Crystal record: TaPtAl2 (Pmc21)

This crystal was derived from TiPtAl2 (Pmc21; itself made from TiSi by substitution) by replacing Ti by Ta.

Method
PBEsol: plane-wave DFT (VASP), gave the structure

Computing times, on virtual CPUs of a shared server
Method | k-points | One run
PBEsol (VASP) | 8×6×7 | 1.9 min on 1 CPU
One run is the wall time to compute the 8-atom cell from scratch, at fixed geometry with those k-points, plus any analysis of its bands, orbitals and charges, which differs between methods.

The density of states is a broadened average over interpolated bands, and can be 20% or more from the value at the Fermi level itself.

Structure
The crystal is orthorhombic (Pmc21). Its primitive cell in JSON:
{"lattice_angstrom": [[4.5263, 0.0, 0.0], [0.0, 5.6736, 0.0], [0.0, 0.0, 4.8606]], "species": ["Al", "Al", "Al", "Al", "Ta", "Ta", "Pt", "Pt"], "fractional": [[0.0, 0.6223, 0.5886], [0.5, 0.849, 0.4182], [0.5, 0.151, 0.9182], [0.0, 0.3777, 0.0886], [0.0, 0.1196, 0.565], [0.0, 0.8804, 0.065], [0.5, 0.3694, 0.4282], [0.5, 0.6306, 0.9282]]}

Properties
Method | Formation energy (eV/atom) | Volume per atom (Å³) | Density of states at E_F (states/eV per atom)
PBEsol | −0.463 | 15.60 | 0.50

It has no band gap in PBEsol, and the states at the Fermi level are mainly Ta d and Pt d.